Crystal record: Ga2Al5InN8 (Pm)

Ga2Al5InN8 was derived from GaAl3N4 (Pmn21) by replacing 16.7% of the Al by In in an ordered pattern.

Method
Our DFT code relaxed the cell in r2SCAN, with our DFT code's soft PAW datasets, plane waves to 500 eV, Gaussian smearing of 0.02 eV. That geometry also served for the hybrid HSE06 (our DFT code). A copy was also relaxed with PBEsol (our DFT code).

Computing times, on virtual CPUs of a shared AMD EPYC server
Method | k-points | One run
r2SCAN (our DFT code) | 4×5×5 | 83 s on 1 CPU
PBEsol (our DFT code) | 4×5×5 | 50 s on 1 CPU
HSE06 (our DFT code) | 2×3×3 | 50 s on 1 CPU
HSE06+BSE (VASP) | 4×5×5 | not given
One run is the wall time to compute the 16-atom cell from scratch, at fixed geometry with those k-points, plus any analysis of its bands, orbitals and charges, which differs between methods. The time of a method with +BSE in its name includes its semilocal bands and screening, but not the run whose gap it borrows.

Structure
data_Ga2Al5InN8
_symmetry_space_group_name_H-M 'Pm'
_symmetry_Int_Tables_number 6
_cell_length_a 5.129
_cell_length_b 6.362
_cell_length_c 5.501
_cell_angle_alpha 90
_cell_angle_beta 90.16
_cell_angle_gamma 90
loop_
_atom_site_label
_atom_site_fract_x
_atom_site_fract_y
_atom_site_fract_z
N1 0.3816 0 0.2028
N2 0.8844 0.5 0.8354
N3 0.9193 0 0.8253
N4 0.3725 0.5 0.167
N5 0.3668 0.2691 0.6483
N6 0.8711 0.2579 0.3358
In1 0.4986 0 0.8327
Al1 0.998 0.5 0.1661
Al2 0.4984 0.2572 0.3339
Al3 0.0016 0.2566 0.6625
Ga1 0.0009 0 0.1769
Ga2 0.5003 0.5 0.833

Stability
At 0 K, r2SCAN finds no imaginary vibration at the zone centre. Its r2SCAN energy of mixing from GaAl3N4 and GaIn3N4 in the Pmn21 structure is +25 meV/atom.

Properties
Property | r2SCAN | HSE06 | PBEsol
Band gap (eV) | 3.13 | 3.92 | 2.58
Formation energy (eV/atom) | −1.168 | n/a | −1.041
Volume per atom (Å³) | 11.22 | n/a | 11.24
Mean static permittivity | 9.1 | n/a | 9.6

In r2SCAN the gap is direct; the valence edge is mainly N p. Excitons were added by the Bethe-Salpeter equation (HSE06+BSE, in VASP), on PBEsol bands moved rigidly to the gap of HSE06. The equation's k-mesh and limited bands can put its refractive index 5% off, or 10% near the absorption edge. HSE06's gap is often 1 to 3 eV too narrow in a wide-gap crystal, and about 1 eV in a thin film, which puts the excitons too low by as much, and an index up to 15% too high. In HSE06+BSE, the mean refractive index at 589 nm is 2.36.